Relaxed structures: TiCu3Al8

In TiCu3Al8, every Cu atom was replaced by Ni, Ag or Pt. Each began in the structure of TiCu3Al8, and the atoms and the lattice relaxed within its symmetry.

TiPt3Al8 (C222), held on the lattice of TiCu3Al8, relaxed in PBEsol (VASP):
{"group": "C222", "cell": {"a": 5.04, "b": 8.88, "c": 8.316}, "sites": [["Al", "4k", 0.25, 0.25, 0.5768], ["Al", "4k", 0.25, 0.25, 0.9105], ["Al", "8l", 0.2452, 0.0981, 0.245], ["Pt", "2a", 0, 0, 0], ["Pt", "2b", 0, 0.5, 0], ["Pt", "2d", 0, 0, 0.5], ["Ti", "2c", 0, 0.5, 0.5]]}
